Relaxed structures: InGaSc2N4

One point defect at a time was put into InGaSc2N4: Sc vacancy (site 2 of 2); Ga-on-In antisite; Sc interstitial. The perfect cell has 32 atoms. Its lattice was held, and the atoms relaxed.

A neutral Sc vacancy (site 2 of 2) in InGaSc2N4 (P3m1), 32-atom cell, spin-polarized, relaxed in r2SCAN:
{"group": "P3m1", "cell": {"a": 6.926, "c": 10.715}, "sites": [["Ga", "1c", "2/3", "1/3", 0.2508], ["Ga", "3d", 0.1634, 0.3268, 0.2488], ["In", "1c", "2/3", "1/3", 0.7479], ["In", "3d", 0.1719, 0.3438, 0.7525], ["N", "1a", 0, 0, 0.3003], ["N", "1a", 0, 0, 0.7858], ["N", "1c", "2/3", "1/3", 0.0712], ["N", "1c", "2/3", "1/3", 0.5466], ["N", "3d", 0.1675, 0.3349, 0.5489], ["N", "3d", 0.1778, 0.3556, 0.0722], ["N", "3d", 0.5007, 0.0015, 0.297], ["N", "3d", 0.5018, 0.0036, 0.8193], ["Sc", "1a", 0, 0, 0.4981], ["Sc", "3d", 0.0001, 0.5, 0.4926], ["Sc", "3d", 0.5032, 0.0063, 0.0161]]}

A neutral Sc vacancy (site 2 of 2) in InGaSc2N4 (P3m1), 32-atom cell, spin-polarized, relaxed in PBE:
{"group": "P3m1", "cell": {"a": 6.965, "c": 10.829}, "sites": [["Ga", "1c", "2/3", "1/3", 0.2505], ["Ga", "3d", 0.1633, 0.3266, 0.2489], ["In", "1c", "2/3", "1/3", 0.748], ["In", "3d", 0.1718, 0.3437, 0.7515], ["N", "1a", 0, 0, 0.3022], ["N", "1a", 0, 0, 0.7816], ["N", "1c", "2/3", "1/3", 0.0708], ["N", "1c", "2/3", "1/3", 0.5469], ["N", "3d", 0.1678, 0.3357, 0.5475], ["N", "3d", 0.179, 0.3579, 0.0729], ["N", "3d", 0.501, 0.0019, 0.2985], ["N", "3d", 0.5016, 0.0031, 0.8202], ["Sc", "1a", 0, 0, 0.4992], ["Sc", "3d", 0.5002, 0.0003, 0.4925], ["Sc", "3d", 0.5026, 0.0051, 0.016]]}

A neutral Ga-on-In antisite in InGaSc2N4 (P3m1), 32-atom cell, relaxed in r2SCAN:
{"group": "P3m1", "cell": {"a": 6.926, "c": 10.715}, "sites": [["Ga", "1c", "2/3", "1/3", 0.2482], ["Ga", "1c", "2/3", "1/3", 0.7492], ["Ga", "3d", 0.1684, 0.3368, 0.2472], ["In", "3d", 0.1658, 0.3316, 0.7529], ["N", "1a", 0, 0, 0.2909], ["N", "1a", 0, 0, 0.8237], ["N", "1c", "2/3", "1/3", 0.0684], ["N", "1c", "2/3", "1/3", 0.5627], ["N", "3d", 0.1658, 0.3317, 0.5485], ["N", "3d", 0.1687, 0.3375, 0.0656], ["N", "3d", 0.5003, 0.0006, 0.2981], ["N", "3d", 0.5111, 0.0222, 0.8121], ["Sc", "1a", 0, 0, 0.021], ["Sc", "1a", 0, 0, 0.4907], ["Sc", "3d", 0.5012, 0.0024, 0.4985], ["Sc", "3d", 0.5016, 0.0031, 0.0122]]}

A neutral Ga-on-In antisite in InGaSc2N4 (P3m1), 32-atom cell, relaxed in PBE:
{"group": "P3m1", "cell": {"a": 6.965, "c": 10.829}, "sites": [["Ga", "1c", "2/3", "1/3", 0.248], ["Ga", "1c", "2/3", "1/3", 0.7489], ["Ga", "3d", 0.1682, 0.3364, 0.2471], ["In", "3d", 0.1659, 0.3318, 0.7522], ["N", "1a", 0, 0, 0.2929], ["N", "1a", 0, 0, 0.824], ["N", "1c", "2/3", "1/3", 0.0678], ["N", "1c", "2/3", "1/3", 0.5622], ["N", "3d", 0.166, 0.332, 0.548], ["N", "3d", 0.1685, 0.3371, 0.0652], ["N", "3d", 0.5003, 0.0007, 0.2994], ["N", "3d", 0.5109, 0.0218, 0.8134], ["Sc", "1a", 0, 0, 0.0197], ["Sc", "1a", 0, 0, 0.491], ["Sc", "3d", 0.5012, 0.0023, 0.4982], ["Sc", "3d", 0.5014, 0.0029, 0.0118]]}

A neutral Sc interstitial in InGaSc2N4 (P3m1), 32-atom cell, relaxed in r2SCAN:
33
Lattice="3.4631 -5.9983 0 -6.9262 0 0 0 0 -10.715" pbc="T T T"
Sc 1.458 -4.978 -10.667
Sc -0.117 -2.25 -10.667
N -0.391 -4.227 -9.711
In -3.048 -5.761 -8.902
N -3.408 -1.97 -8.601
N 1.857 -5.159 -8.438
N -0.074 -1.814 -8.438
In -0.353 -5.857 -8.229
In -1.783 -3.379 -8.229
In 1.676 -3.033 -7.964
Sc -1.443 -0.835 -7.217
N -1.705 -2.956 -5.913
N -3.411 -0.002 -5.913
N 1.714 -3.011 -5.785
N -0.137 -0.081 -5.698
Sc -1.79 -5.035 -5.295
Sc -3.504 -2.025 -5.297
Sc 1.705 -4.939 -5.081
Sc 0.04 -2.056 -5.081
N -3.552 -2.053 -3.234
N -1.78 -5.029 -3.082
N 1.73 -5.019 -3.013
N -0.016 -1.994 -3.013
Ga -1.814 -2.938 -2.708
Ga -3.449 -0.105 -2.708
Ga 1.707 -3.016 -2.527
Ga -0.085 -0.051 -2.464
N -1.871 -2.911 -0.84
N -3.454 -0.168 -0.84
Sc -1.635 -4.945 -0.598
N 1.687 -3.027 -0.63
N -0.031 -0.02 -0.423
Sc -3.528 -2.039 -0.079

A neutral Sc interstitial in InGaSc2N4 (P3m1), 32-atom cell, relaxed in PBE:
33
Lattice="3.4824 -6.0317 0 -6.9648 0 0 0 0 -10.8293" pbc="T T T"
Sc 1.456 -5.006 -10.77
Sc -0.123 -2.271 -10.77
N -0.413 -4.262 -9.824
In -3.061 -5.791 -9.016
N -3.438 -1.987 -8.726
N 1.866 -5.185 -8.528
N -0.073 -1.827 -8.528
In -0.352 -5.894 -8.306
In -1.796 -3.393 -8.306
In 1.693 -3.046 -8.031
Sc -1.425 -0.825 -7.288
N -1.712 -2.969 -5.959
N -3.425 -0.001 -5.959
N 1.733 -3.023 -5.834
N -0.133 -0.079 -5.758
Sc -1.794 -5.059 -5.349
Sc -3.515 -2.032 -5.339
Sc 1.719 -4.964 -5.134
Sc 0.045 -2.065 -5.134
N -3.575 -2.066 -3.271
N -1.79 -5.057 -3.128
N 1.74 -5.046 -3.061
N -0.016 -2.005 -3.061
Ga -1.821 -2.955 -2.738
Ga -3.467 -0.103 -2.738
Ga 1.71 -3.036 -2.551
Ga -0.086 -0.052 -2.501
N -1.88 -2.93 -0.847
N -3.475 -0.166 -0.847
Sc -1.652 -4.977 -0.616
N 1.685 -3.05 -0.633
N -0.035 -0.023 -0.426
Sc -3.553 -2.054 -0.093
